Relaxed structures: TaMo2B2

Biaxial strain was applied to TaMo2B2 in the (001) plane. Positive strain is tensile. The atoms and the rest of the lattice relaxed, so that the only stress is the imposed one.

TaMo2B2 (P4/mbm), relaxed in r2SCAN:
{"group": "P4/mbm", "cell": {"a": 6.091, "c": 3.173}, "sites": [["B", "4g", 0.1106, 0.3894, 0], ["Mo", "4h", 0.1742, 0.6742, 0.5], ["Ta", "2a", 0, 0, 0]]}

TaMo2B2 (P4/mbm), relaxed in PBEsol:
{"group": "P4/mbm", "cell": {"a": 6.064, "c": 3.155}, "sites": [["B", "4g", 0.1111, 0.3889, 0], ["Mo", "4h", 0.1738, 0.6738, 0.5], ["Ta", "2a", 0, 0, 0]]}

TaMo2B2 (P4/mbm), relaxed in r2SCAN+SOC:
{"group": "P4/mbm", "cell": {"a": 6.09, "c": 3.174}, "sites": [["B", "4g", 0.1106, 0.3894, 0], ["Mo", "4h", 0.1741, 0.6741, 0.5], ["Ta", "2a", 0, 0, 0]]}

TaMo2B2 (P4/mbm), relaxed in HSE06:
{"group": "P4/mbm", "cell": {"a": 6.07, "c": 3.162}, "sites": [["B", "4g", 0.111, 0.389, 0], ["Mo", "4h", 0.1742, 0.6742, 0.5], ["Ta", "2a", 0, 0, 0]]}

TaMo2B2 (P4/mbm), relaxed in HISS:
{"group": "P4/mbm", "cell": {"a": 6.05, "c": 3.155}, "sites": [["B", "4g", 0.1109, 0.3891, 0], ["Mo", "4h", 0.1746, 0.6746, 0.5], ["Ta", "2a", 0, 0, 0]]}

TaMo2B2 (P4/mbm), +0.8% biaxial strain in the (001) plane, relaxed in r2SCAN:
{"group": "P4/mbm", "cell": {"a": 6.139, "c": 3.159}, "sites": [["B", "4g", 0.1107, 0.3893, 0], ["Mo", "4h", 0.1739, 0.6739, 0.5], ["Ta", "2a", 0, 0, 0]]}

TaMo2B2 (P4/mbm), +0.8% biaxial strain in the (001) plane, relaxed in PBEsol:
{"group": "P4/mbm", "cell": {"a": 6.112, "c": 3.138}, "sites": [["B", "4g", 0.1112, 0.3888, 0], ["Mo", "4h", 0.1735, 0.6735, 0.5], ["Ta", "2a", 0, 0, 0]]}

TaMo2B2 (P4/mbm), +0.8% biaxial strain in the (001) plane, relaxed in r2SCAN+SOC:
{"group": "P4/mbm", "cell": {"a": 6.139, "c": 3.158}, "sites": [["B", "4g", 0.1107, 0.3893, 0], ["Mo", "4h", 0.1738, 0.6738, 0.5], ["Ta", "2a", 0, 0, 0]]}

TaMo2B2 (P4/mbm), +0.8% biaxial strain in the (001) plane, relaxed in HSE06:
{"group": "P4/mbm", "cell": {"a": 6.117, "c": 3.148}, "sites": [["B", "4g", 0.1111, 0.3889, 0], ["Mo", "4h", 0.1739, 0.6739, 0.5], ["Ta", "2a", 0, 0, 0]]}

TaMo2B2 (P4/mbm), +0.8% biaxial strain in the (001) plane, relaxed in HISS:
{"group": "P4/mbm", "cell": {"a": 6.099, "c": 3.141}, "sites": [["B", "4g", 0.1109, 0.3891, 0], ["Mo", "4h", 0.1743, 0.6743, 0.5], ["Ta", "2a", 0, 0, 0]]}

TaMo2B2 (P4/mbm), +1.6% biaxial strain in the (001) plane, relaxed in r2SCAN:
{"group": "P4/mbm", "cell": {"a": 6.188, "c": 3.143}, "sites": [["B", "4g", 0.1107, 0.3893, 0], ["Mo", "4h", 0.1736, 0.6736, 0.5], ["Ta", "2a", 0, 0, 0]]}

TaMo2B2 (P4/mbm), +1.6% biaxial strain in the (001) plane, relaxed in PBEsol:
{"group": "P4/mbm", "cell": {"a": 6.161, "c": 3.121}, "sites": [["B", "4g", 0.1114, 0.3886, 0], ["Mo", "4h", 0.1729, 0.6729, 0.5], ["Ta", "2a", 0, 0, 0]]}

TaMo2B2 (P4/mbm), +1.6% biaxial strain in the (001) plane, relaxed in r2SCAN+SOC:
{"group": "P4/mbm", "cell": {"a": 6.187, "c": 3.143}, "sites": [["B", "4g", 0.1107, 0.3893, 0], ["Mo", "4h", 0.1735, 0.6735, 0.5], ["Ta", "2a", 0, 0, 0]]}

TaMo2B2 (P4/mbm), +1.6% biaxial strain in the (001) plane, relaxed in HSE06:
{"group": "P4/mbm", "cell": {"a": 6.165, "c": 3.135}, "sites": [["B", "4g", 0.111, 0.389, 0], ["Mo", "4h", 0.1738, 0.6738, 0.5], ["Ta", "2a", 0, 0, 0]]}

TaMo2B2 (P4/mbm), +1.6% biaxial strain in the (001) plane, relaxed in HISS:
{"group": "P4/mbm", "cell": {"a": 6.148, "c": 3.128}, "sites": [["B", "4g", 0.1109, 0.3891, 0], ["Mo", "4h", 0.1742, 0.6742, 0.5], ["Ta", "2a", 0, 0, 0]]}

TaMo2B2 (P4/mbm), +2.4% biaxial strain in the (001) plane, relaxed in r2SCAN:
{"group": "P4/mbm", "cell": {"a": 6.237, "c": 3.128}, "sites": [["B", "4g", 0.1108, 0.3892, 0], ["Mo", "4h", 0.1731, 0.6731, 0.5], ["Ta", "2a", 0, 0, 0]]}

TaMo2B2 (P4/mbm), +2.4% biaxial strain in the (001) plane, relaxed in PBEsol:
{"group": "P4/mbm", "cell": {"a": 6.209, "c": 3.105}, "sites": [["B", "4g", 0.1117, 0.3883, 0], ["Mo", "4h", 0.1723, 0.6723, 0.5], ["Ta", "2a", 0, 0, 0]]}

TaMo2B2 (P4/mbm), +2.4% biaxial strain in the (001) plane, relaxed in r2SCAN+SOC:
{"group": "P4/mbm", "cell": {"a": 6.236, "c": 3.127}, "sites": [["B", "4g", 0.1108, 0.3892, 0], ["Mo", "4h", 0.173, 0.673, 0.5], ["Ta", "2a", 0, 0, 0]]}

TaMo2B2 (P4/mbm), +2.4% biaxial strain in the (001) plane, relaxed in HSE06:
{"group": "P4/mbm", "cell": {"a": 6.214, "c": 3.121}, "sites": [["B", "4g", 0.111, 0.389, 0], ["Mo", "4h", 0.1736, 0.6736, 0.5], ["Ta", "2a", 0, 0, 0]]}

TaMo2B2 (P4/mbm), +2.4% biaxial strain in the (001) plane, relaxed in HISS:
{"group": "P4/mbm", "cell": {"a": 6.196, "c": 3.115}, "sites": [["B", "4g", 0.1107, 0.3893, 0], ["Mo", "4h", 0.1741, 0.6741, 0.5], ["Ta", "2a", 0, 0, 0]]}

TaMo2B2 (P4/mbm), +2.4% biaxial strain in the (001) plane, other dimensions held, relaxed in r2SCAN:
{"group": "P4/mbm", "cell": {"a": 6.237, "c": 3.174}, "sites": [["B", "4g", 0.1105, 0.3895, 0], ["Mo", "4h", 0.1734, 0.6734, 0.5], ["Ta", "2a", 0, 0, 0]]}

TaMo2B2 (P4/mbm), +2.4% biaxial strain in the (001) plane, other dimensions held, relaxed in PBEsol:
{"group": "P4/mbm", "cell": {"a": 6.209, "c": 3.154}, "sites": [["B", "4g", 0.1113, 0.3887, 0], ["Mo", "4h", 0.1727, 0.6727, 0.5], ["Ta", "2a", 0, 0, 0]]}

TaMo2B2 (P4/mbm), +2.4% biaxial strain in the (001) plane, other dimensions held, relaxed in r2SCAN+SOC:
{"group": "P4/mbm", "cell": {"a": 6.236, "c": 3.173}, "sites": [["B", "4g", 0.1105, 0.3895, 0], ["Mo", "4h", 0.1733, 0.6733, 0.5], ["Ta", "2a", 0, 0, 0]]}

TaMo2B2 (P4/mbm), +2.4% biaxial strain in the (001) plane, other dimensions held, relaxed in HSE06:
{"group": "P4/mbm", "cell": {"a": 6.214, "c": 3.163}, "sites": [["B", "4g", 0.1109, 0.3891, 0], ["Mo", "4h", 0.1736, 0.6736, 0.5], ["Ta", "2a", 0, 0, 0]]}

TaMo2B2 (P4/mbm), +2.4% biaxial strain in the (001) plane, other dimensions held, relaxed in HISS:
{"group": "P4/mbm", "cell": {"a": 6.196, "c": 3.155}, "sites": [["B", "4g", 0.1108, 0.3892, 0], ["Mo", "4h", 0.1741, 0.6741, 0.5], ["Ta", "2a", 0, 0, 0]]}
